Crystal record: Fe2PbSi (P4/mmm)

Fe2PbSi was derived from Fe2GaSi (P4/mmm) by replacing Ga by Pb.

Method
Structure relaxed by PBEsol in the program VASP. Relaxed separately: the machine-learned potential MACE-MPA-0 and r2SCAN (VASP).

Computing times, on virtual CPUs of a shared Intel Xeon server
Method | k-points | One run
PBEsol (VASP) | 13×13×7 | not given
r2SCAN (VASP) | 13×13×7 | not given
MS-B86bl (VASP) | 13×13×7 | not given
RPA@PBEsol (VASP) | n/a | not given
MACE-MPA-0 | n/a | under 1 s on 1 CPU
PBEsol+DMFT (w2dynamics) | 20×20×10 | 4.9 min on 8 CPUs
One run is the wall time to compute the 4-atom cell from scratch, at fixed geometry with those k-points, plus any analysis of its bands, orbitals and charges, which differs between methods. The RPA's time for a cell covers about twenty starts of its program, on the primitive cell and several k-meshes, which count as one run. DMFT's k-points and times are for primitive cells, which can have fewer atoms, and one run covers its bands and all the iterations of its loop.

A machine-learned potential finds that this structure, once disturbed, distorts and gains at least 110 meV per atom. The Fermi velocity is from interpolated bands, which at times puts it 10 to 20% too low. The density of states is a broadened average over interpolated bands, and can be 20% or more from the value at the Fermi level itself. Bulk Fe2PbSi was computed with parallel spins. At its relaxed geometry under PBEsol, the lower of two antiparallel starts ends about 15 meV per magnetic atom higher, and no other order was tried.

Structure
Tetragonal, P4/mmm (No. 123), with a = 2.983 Å, c = 6.648 Å
Si 1d (1/2, 1/2, 1/2)
Fe 2g (0, 0, 0.324)
Pb 1c (1/2, 1/2, 0)

Properties
Property | Method and value
Formation energy (eV/atom) | PBEsol gives 0.150, MACE-MPA-0 gives 0.221
Spin moment per atom (μB) | PBEsol gives 0.84, r2SCAN gives 1.07
Volume per atom (Å³) | PBEsol gives 14.78, MACE-MPA-0 gives 15.84
Density of states at E_F (states/eV per atom) | PBEsol gives 0.79, r2SCAN gives 0.67
Highest phonon at Γ (cm⁻¹) | PBEsol gives 321, MACE-MPA-0 gives 259
Mean Fermi velocity (10⁵ m/s) | PBEsol gives 3.1, r2SCAN gives 3.9

It has no band gap in PBEsol, and the states at the Fermi level are mainly Fe d. The hybrid HSE06 in the program VASP has no result, as it failed a test of convergence. Dynamical mean-field theory (PBEsol+DMFT in w2dynamics; U = 6.6 eV and J = 0.82 eV on Fe d) describes the paramagnet at 600 K. Such results depend on U and J. The paramagnet is a metal whose quasiparticles are damped, so its mass enhancement is rough. It has a mass enhancement of 2.9 and unscreened d moments of up to 1.2 μB.

Stability
At 0 K, PBEsol finds it unstable against strain. In PBEsol it is unstable against its elements. The RPA's numerical error is about 5 meV per atom in a crystal with a clear gap and 15 in one without (40 in a magnetic metal), or at times three times that, so it doesn't resolve smaller differences. Its formation energies count from magnetic elements whose own energies can be 0.1 to 0.2 eV per atom off. In RPA@PBEsol (VASP), at the PBEsol geometry and so with some strain energy, this crystal's formation energy from the elements is 0.246 eV/atom.